Monoclinic Lu2V3Ge4 from first principles

The starting structure is that of Dy2Mo3Si4 (P21/c), with Mo replaced by V, Si replaced by Ge, and Dy replaced by Lu.

VASP relaxed the atoms and the lattice in PBE, with PBE PAW potentials (V_pv, Ge_d, Lu_3), a 520 eV cutoff, Gaussian smearing of 0.1 eV and 4×4×4 k-points along the computed cell's own vectors. The spins are collinear and spin–orbit coupling is left out, so no moment has an orbital part. An atom's moment is the part within a sphere round it, so the atoms' moments needn't add up to the cell's. In a test, a search of spin orders like the one below ended with antiparallel spins for three in four known antiferromagnets, and with parallel ones for seven in eight ferromagnets.

Computing times, on virtual CPUs of a shared server
Method | k-points | Work | Runs | Total CPU time
PBE (VASP) | 4×4×4 | 1 cell of 18 atoms, relaxed | 4 | 6.3 h
A total includes any relaxation, mostly from another method's geometry, and further runs for band edges, spin states, other properties or references, whose cells and meshes can differ.

The PBE formation energy is against the pure elements, each relaxed by the same method, and has no fitted corrections. In a test on known compounds, such values lay typically 0.05 eV per atom from measured enthalpies, and over 0.18 in one case of ten. It doesn't show whether the crystal is stable against other compounds.

Net spin moment of the 18-atom cell: PBE gives 0.00 μB
Formation energy: PBE gives −0.583 eV/atom
Volume: PBE gives 16.81 Å³ per atom

In PBE the state given has no atom with a moment of 0.1 μB or more, and no gap or one of under 0.1 eV. Its spins started with sizes of 2.5 μB on V. The crystal was first relaxed from a start with parallel spins, and two other patterns of signs were then tried at that geometry. The first state is the one given. The nearest other had no atom with a moment of 0.1 μB or more, with a net moment of 0.05 μB for this cell, and lay within 1 meV per atom of V of it, above or below. So small a difference leaves the true order open. The relaxation kept the symmetry of the atoms and their starting spins. Any distortions of under 0.02 Å were then averaged out.

The crystal is monoclinic, P21/c (No. 14), with a = 6.888 Å, b = 6.883 Å, c = 6.780 Å, β = 109.7°. These and the sites are of the conventional cell, and the computed one has 18 atoms.

Element | Site | Position | Spin moment in PBE (μB)
V | 2d | 1/2, 0, 1/2 | 0.00
V | 4e | 0.2557, 0.3304, 0.2470 | 0.00
Ge | 4e | 0.0900, 0.0436, 0.3593 | 0.00
Ge | 4e | 0.5027, 0.1344, 0.1364 | 0.00
Lu | 4e | 0.1870, 0.8292, 0.0554 | 0.00